Relaxed structures: LiNbO2

One point defect at a time was put into LiNbO2: O vacancy; Nb vacancy; Li-on-Nb antisite. The perfect cell has 32 atoms. Its lattice was held, and the atoms relaxed.

A neutral O vacancy in LiNbO2 (P63/mmc), 32-atom cell, relaxed in r2SCAN:
{"group": "P3m1", "cell": {"a": 5.807, "c": 10.436}, "sites": [["Li", "1b", "1/3", "2/3", 0.0012], ["Li", "1b", "1/3", "2/3", 0.499], ["Li", "3d", 0.3329, 0.1664, 0.4987], ["Li", "3d", 0.348, 0.174, 0.9987], ["Nb", "1a", 0, 0, 0.7506], ["Nb", "1c", "2/3", "1/3", 0.2487], ["Nb", "3d", 0.0003, 0.5002, 0.7504], ["Nb", "3d", 0.1667, 0.3334, 0.2504], ["O", "1a", 0, 0, 0.3778], ["O", "1c", "2/3", "1/3", 0.6242], ["O", "1c", "2/3", "1/3", 0.8777], ["O", "3d", 0.0011, 0.5006, 0.1225], ["O", "3d", 0.1664, 0.3328, 0.8777], ["O", "3d", 0.1667, 0.3334, 0.6239], ["O", "3d", 0.5011, 0.0021, 0.3773]]}

A neutral O vacancy in LiNbO2 (P63/mmc), 32-atom cell, relaxed in LDA:
{"group": "P3m1", "cell": {"a": 5.741, "c": 10.225}, "sites": [["Li", "1b", "1/3", "2/3", 0.0009], ["Li", "1b", "1/3", "2/3", 0.4992], ["Li", "3d", 0.3326, 0.1663, 0.4988], ["Li", "3d", 0.3477, 0.1738, 0.9989], ["Nb", "1a", 0, 0, 0.7506], ["Nb", "1c", "2/3", "1/3", 0.2487], ["Nb", "3d", 0.0003, 0.5002, 0.7503], ["Nb", "3d", 0.1668, 0.3337, 0.2503], ["O", "1a", 0, 0, 0.3779], ["O", "1c", "2/3", "1/3", 0.6231], ["O", "1c", "2/3", "1/3", 0.8784], ["O", "3d", 0.001, 0.5005, 0.1217], ["O", "3d", 0.1665, 0.3329, 0.8785], ["O", "3d", 0.1667, 0.3334, 0.6228], ["O", "3d", 0.5008, 0.0016, 0.3783]]}

A neutral Nb vacancy in LiNbO2 (P63/mmc), 32-atom cell, spin-polarized, relaxed in r2SCAN:
{"group": "P-6m2", "cell": {"a": 5.807, "c": 10.436}, "sites": [["Li", "2g", 0, 0, 0.2506], ["Li", "6n", 0.5063, 0.0125, 0.257], ["Nb", "1c", "1/3", "2/3", 0], ["Nb", "3j", 0.333, 0.1665, 0], ["Nb", "3k", 0.1576, 0.3153, 0.5], ["O", "2h", "1/3", "2/3", 0.379], ["O", "2i", "2/3", "1/3", 0.1277], ["O", "6n", 0.1667, 0.3334, 0.1263], ["O", "6n", 0.3131, 0.1565, 0.3774]]}

A neutral Nb vacancy in LiNbO2 (P63/mmc), 32-atom cell, spin-polarized, relaxed in LDA (doubtful):
{"group": "P-6m2", "cell": {"a": 5.741, "c": 10.225}, "sites": [["Li", "2h", "1/3", "2/3", 0.2503], ["Li", "6n", 0.3194, 0.1597, 0.2574], ["Nb", "1e", "2/3", "1/3", 0], ["Nb", "3j", 0.1668, 0.3336, 0], ["Nb", "3k", 0.0166, 0.5083, 0.5], ["O", "2g", 0, 0, 0.1285], ["O", "2i", "2/3", "1/3", 0.3778], ["O", "6n", 0.1764, 0.3527, 0.3758], ["O", "6n", 0.5001, 0.0001, 0.1271]]}

A neutral Li-on-Nb antisite in LiNbO2 (P63/mmc), 32-atom cell, relaxed in r2SCAN:
{"group": "P-6m2", "cell": {"a": 5.807, "c": 10.436}, "sites": [["Li", "1b", 0, 0, 0.5], ["Li", "2h", "1/3", "2/3", 0.2509], ["Li", "6n", 0.3245, 0.1623, 0.2549], ["Nb", "1e", "2/3", "1/3", 0], ["Nb", "3j", 0.1668, 0.3336, 0], ["Nb", "3k", 0.0133, 0.5067, 0.5], ["O", "2g", 0, 0, 0.1273], ["O", "2i", "2/3", "1/3", 0.3773], ["O", "6n", 0.0001, 0.5, 0.1266], ["O", "6n", 0.1707, 0.3414, 0.3779]]}

A neutral Li-on-Nb antisite in LiNbO2 (P63/mmc), 32-atom cell, relaxed in LDA:
{"group": "P-6m2", "cell": {"a": 5.741, "c": 10.225}, "sites": [["Li", "1f", "2/3", "1/3", 0.5], ["Li", "2g", 0, 0, 0.2514], ["Li", "6n", 0.5049, 0.0099, 0.2554], ["Nb", "1c", "1/3", "2/3", 0], ["Nb", "3j", 0.3331, 0.1665, 0], ["Nb", "3k", 0.1611, 0.3222, 0.5], ["O", "2h", "1/3", "2/3", 0.3756], ["O", "2i", "2/3", "1/3", 0.128], ["O", "6n", 0.1667, 0.3333, 0.1272], ["O", "6n", 0.3253, 0.1627, 0.3766]]}
